Relaxed structures: RbKAg2Te2

Films of RbKAg2Te2 with (11-20) faces were cut to different thicknesses. Each has the bulk's composition, and bare surfaces. The in-plane lattice was held at the bulk's, and all atoms relaxed.

The (11-20) surface of RbKAg2Te2 (P-3m1), 7.1 Å film, relaxed in HSE06:
18
Lattice="10.1017 0 0 0 8.3446 0 0 0 17.7321" pbc="T T F"
Te 2.632 1.612 6.28
Te 7.469 6.732 6.28
Rb 0 4.172 6.366
K 5.051 4.172 6.555
Ag 7.486 0.926 7.023
Ag 2.615 7.419 7.023
Rb 0 0 8.866
K 5.051 0 8.866
Ag 2.602 2.43 8.866
Te 7.544 2.895 8.866
Te 2.557 5.45 8.866
Ag 7.499 5.914 8.866
Ag 7.486 0.926 10.709
Ag 2.615 7.419 10.709
K 5.051 4.172 11.178
Rb 0 4.172 11.367
Te 2.632 1.612 11.452
Te 7.469 6.732 11.452

The (11-20) surface of RbKAg2Te2 (P-3m1), 7.1 Å film, relaxed in PBEsol:
18
Lattice="9.9105 0 0 0 8.1965 0 0 0 17.7321" pbc="T T F"
Te 2.585 1.532 6.312
Te 7.325 6.665 6.312
Rb 0 4.098 6.389
K 4.955 4.098 6.576
Ag 7.35 0.959 7.108
Ag 2.56 7.238 7.108
Rb 0 0 8.866
K 4.955 0 8.866
Ag 2.553 2.353 8.866
Te 7.418 2.947 8.866
Te 2.492 5.249 8.866
Ag 7.357 5.844 8.866
Ag 7.35 0.959 10.624
Ag 2.56 7.238 10.624
K 4.955 4.098 11.156
Rb 0 4.098 11.343
Te 2.585 1.532 11.42
Te 7.325 6.665 11.42

The (11-20) surface of RbKAg2Te2 (P-3m1), 7.1 Å film, relaxed in r2SCAN:
18
Lattice="9.932 0 0 0 8.3277 0 0 0 17.7321" pbc="T T F"
Te 2.599 1.553 6.282
Rb 0 4.164 6.342
Te 7.333 6.774 6.282
K 4.966 4.164 6.543
Ag 7.355 0.97 7.063
Ag 2.577 7.357 7.063
Rb 0 0 8.866
K 4.966 0 8.866
Ag 2.564 2.377 8.866
Te 7.426 2.961 8.866
Te 2.506 5.367 8.866
Ag 7.367 5.951 8.866
Ag 7.355 0.97 10.669
Ag 2.577 7.357 10.669
K 4.966 4.164 11.189
Te 2.599 1.553 11.45
Rb 0 4.164 11.39
Te 7.333 6.774 11.45

The (11-20) surface of RbKAg2Te2 (P-3m1), 9.5 Å film, relaxed in HSE06:
24
Lattice="10.1017 0 0 0 8.3446 0 0 0 20.0982" pbc="T T F"
Te 2.641 1.63 6.279
Rb 0 4.172 6.307
Te 7.461 6.715 6.279
K 5.051 4.172 6.477
Ag 7.426 0.902 6.977
Ag 2.676 7.442 6.977
Ag 2.602 2.636 8.805
Te 7.524 2.832 8.821
Te 2.577 5.512 8.821
Ag 7.499 5.709 8.805
Rb 0 0 8.889
K 5.051 0 9.035
K 5.051 4.172 11.063
Rb 0 4.172 11.21
Te 2.577 1.34 11.278
Ag 7.499 1.536 11.293
Ag 2.602 6.808 11.293
Te 7.524 7.004 11.278
Ag 2.676 3.27 13.121
Ag 7.426 5.075 13.121
K 5.051 0 13.621
Rb 0 0 13.791
Te 7.461 2.543 13.82
Te 2.641 5.802 13.82

The (11-20) surface of RbKAg2Te2 (P-3m1), 9.5 Å film, relaxed in PBEsol:
24
Lattice="9.9105 0 0 0 8.1965 0 0 0 20.0982" pbc="T T F"
Te 2.602 1.562 6.318
Te 7.308 6.635 6.318
Rb 0 4.098 6.389
K 4.955 4.098 6.545
Ag 7.285 0.926 7.056
Ag 2.625 7.27 7.056
Ag 2.553 2.566 8.811
Ag 7.358 5.631 8.811
Rb 0 0 8.886
Te 7.396 2.829 8.867
Te 2.514 5.367 8.867
K 4.955 0 9.037
K 4.955 4.098 11.061
Te 2.514 1.269 11.231
Rb 0 4.098 11.212
Te 7.396 6.928 11.231
Ag 7.358 1.533 11.287
Ag 2.553 6.664 11.287
Ag 2.625 3.172 13.042
Ag 7.285 5.024 13.042
K 4.955 0 13.553
Rb 0 0 13.709
Te 7.308 2.537 13.78
Te 2.602 5.66 13.78

The (11-20) surface of RbKAg2Te2 (P-3m1), 9.5 Å film, relaxed in r2SCAN:
24
Lattice="9.932 0 0 0 8.3277 0 0 0 20.0982" pbc="T T F"
Te 2.617 1.58 6.279
Rb 0 4.164 6.311
Te 7.315 6.748 6.279
K 4.966 4.164 6.484
Ag 7.284 0.941 7.002
Ag 2.648 7.387 7.002
Ag 2.564 2.598 8.799
Te 7.404 2.867 8.834
Te 2.528 5.461 8.834
Ag 7.368 5.729 8.799
Rb 0 0 8.861
K 4.966 0 9.022
K 4.966 4.164 11.076
Rb 0 4.164 11.237
Te 2.528 1.297 11.265
Ag 7.368 1.566 11.299
Ag 2.564 6.762 11.299
Te 7.404 7.031 11.265
Ag 2.648 3.223 13.096
Ag 7.284 5.105 13.096
K 4.966 0 13.614
Rb 0 0 13.787
Te 7.315 2.584 13.819
Te 2.617 5.743 13.819

The (11-20) surface of RbKAg2Te2 (P-3m1), 11.8 Å film, relaxed in HSE06:
30
Lattice="10.1017 0 0 0 8.3446 0 0 0 22.4643" pbc="T T F"
Te 2.64 1.607 6.229
Te 7.462 6.737 6.229
Rb 0 4.172 6.299
K 5.051 4.172 6.463
Ag 7.428 0.917 6.971
Ag 2.674 7.427 6.971
Ag 2.617 2.642 8.741
Ag 7.484 5.703 8.741
Rb 0 0 8.839
Te 7.508 2.839 8.835
Te 2.594 5.505 8.835
K 5.051 0 8.985
Te 2.588 1.413 11.232
Ag 7.507 1.384 11.232
Rb 0 4.172 11.232
K 5.051 4.172 11.232
Te 7.514 6.932 11.232
Ag 2.594 6.961 11.232
K 5.051 0 13.479
Rb 0 0 13.626
Te 7.508 2.839 13.629
Te 2.594 5.505 13.629
Ag 2.617 2.642 13.723
Ag 7.484 5.703 13.723
Ag 7.428 0.917 15.493
Ag 2.674 7.427 15.493
K 5.051 4.172 16.001
Te 2.64 1.607 16.235
Rb 0 4.172 16.165
Te 7.462 6.737 16.235

The (11-20) surface of RbKAg2Te2 (P-3m1), 11.8 Å film, relaxed in PBEsol:
30
Lattice="9.9105 0 0 0 8.1965 0 0 0 22.4643" pbc="T T F"
Te 2.598 1.547 6.292
Te 7.312 6.649 6.292
Rb 0 4.098 6.406
K 4.955 4.098 6.545
Ag 7.287 0.931 7.074
Ag 2.623 7.265 7.074
Ag 2.568 2.568 8.773
Ag 7.342 5.629 8.773
Rb 0 0 8.879
Te 7.369 2.832 8.896
Te 2.541 5.364 8.896
K 4.955 0 9.026
Te 2.529 1.377 11.232
Ag 7.369 1.368 11.232
Rb 0 4.098 11.232
K 4.955 4.098 11.232
Ag 2.542 6.829 11.232
Te 7.381 6.819 11.232
K 4.955 0 13.438
Rb 0 0 13.585
Te 7.369 2.832 13.568
Te 2.541 5.364 13.568
Ag 2.568 2.568 13.691
Ag 7.342 5.629 13.691
Ag 7.287 0.931 15.39
Ag 2.623 7.265 15.39
K 4.955 4.098 15.919
Rb 0 4.098 16.058
Te 2.598 1.547 16.172
Te 7.312 6.649 16.172

The (11-20) surface of RbKAg2Te2 (P-3m1), 11.8 Å film, relaxed in r2SCAN:
30
Lattice="9.932 0 0 0 8.3277 0 0 0 22.4643" pbc="T T F"
Te 2.612 1.562 6.228
Te 7.32 6.766 6.228
Rb 0 4.164 6.312
K 4.966 4.164 6.466
Ag 7.288 0.948 7.002
Ag 2.644 7.38 7.002
Ag 2.581 2.604 8.732
Ag 7.351 5.724 8.732
Rb 0 0 8.832
Te 7.377 2.868 8.85
Te 2.555 5.459 8.85
K 4.966 0 8.986
Te 2.544 1.399 11.232
Ag 7.379 1.389 11.232
Rb 0 4.164 11.232
K 4.966 4.164 11.232
Ag 2.553 6.939 11.232
Te 7.388 6.928 11.232
K 4.966 0 13.478
Rb 0 0 13.633
Te 7.377 2.868 13.614
Te 2.555 5.459 13.614
Ag 2.581 2.604 13.732
Ag 7.351 5.724 13.732
Ag 7.288 0.948 15.462
Ag 2.644 7.38 15.462
K 4.966 4.164 15.998
Te 2.612 1.562 16.236
Rb 0 4.164 16.152
Te 7.32 6.766 16.236
